Relaxed structures: HfTaC2

Films of HfTaC2 with (11-20) faces were cut to different thicknesses. Each has the bulk's composition, and bare surfaces. Indices refer to the conventional cell of the ordered crystal (R-3m). On the cubic axes of the simpler crystal in which Hf and Ta aren't told apart, (11-20) is of the type {110}. The in-plane lattice was held at the bulk's, and all atoms relaxed.

The (11-20) surface of HfTaC2 (R-3m), 4.8 Å film, relaxed in r2SCAN (VASP):
12
Lattice="5.575 -0.0001 0 -1.8462 5.2413 0 0 0 16.1902" pbc="T T F"
C 1.044 1.281 6.498
C 2.685 3.96 6.498
Hf -0.923 2.621 6.578
Ta 2.787 0 6.694
Hf 0 0 8.095
C 3.715 1.348 8.095
Ta 1.864 2.621 8.095
C 0.014 3.894 8.095
Ta 2.787 0 9.496
Hf -0.923 2.621 9.612
C 1.044 1.281 9.692
C 2.685 3.96 9.692

The (11-20) surface of HfTaC2 (R-3m), 6.4 Å film, relaxed in r2SCAN (VASP):
16
Lattice="5.575 -0.0001 0 -1.8462 5.2413 0 0 0 17.7853" pbc="T T F"
C 1.036 1.276 6.523
C 2.692 3.965 6.523
Hf -0.923 2.621 6.564
Ta 2.787 0 6.751
Ta 1.864 2.621 7.906
Hf 0 0 8.033
C 3.696 1.316 8.031
C 0.032 3.925 8.031
C 0.956 1.305 9.754
Hf -0.923 2.621 9.752
C 2.773 3.936 9.754
Ta 2.787 0 9.88
Ta 1.864 2.621 11.034
Hf 0 0 11.221
C 3.616 1.344 11.262
C 0.113 3.897 11.262

The (11-20) surface of HfTaC2 (R-3m), 8.0 Å film, relaxed in r2SCAN (VASP):
20
Lattice="5.575 -0.0001 0 -1.8462 5.2413 0 0 0 19.3804" pbc="T T F"
C 1.045 1.281 6.519
C 2.683 3.961 6.519
Hf -0.923 2.621 6.574
Ta 2.787 0 6.722
C 3.698 1.318 8.042
Ta 1.864 2.621 8.001
C 0.03 3.923 8.042
Hf 0 0 8.05
Ta 2.787 0 9.69
C 0.974 1.321 9.69
Hf -0.923 2.621 9.69
C 2.754 3.92 9.69
Hf 0 0 11.33
C 3.698 1.318 11.338
C 0.03 3.923 11.338
Ta 1.864 2.621 11.379
Ta 2.787 0 12.658
Hf -0.923 2.621 12.807
C 1.045 1.281 12.862
C 2.683 3.961 12.862

The (11-20) surface of HfTaC2 (R-3m), 9.6 Å film, relaxed in r2SCAN (VASP):
24
Lattice="5.575 -0.0001 0 -1.8462 5.2413 0 0 0 20.9755" pbc="T T F"
C 1.042 1.279 6.519
Hf -0.923 2.621 6.535
C 2.687 3.962 6.519
Ta 2.787 0 6.704
Hf 0 0 8.044
C 3.696 1.315 8.032
Ta 1.864 2.621 7.97
C 0.033 3.927 8.032
C 0.977 1.323 9.692
Hf -0.923 2.621 9.686
C 2.752 3.918 9.692
Ta 2.787 0 9.754
Ta 1.864 2.621 11.221
Hf 0 0 11.289
C 3.675 1.297 11.283
C 0.053 3.944 11.283
C 0.956 1.306 12.944
Hf -0.923 2.621 12.931
C 2.773 3.935 12.944
Ta 2.787 0 13.005
Ta 1.864 2.621 14.272
Hf 0 0 14.441
C 3.61 1.342 14.457
C 0.119 3.899 14.457
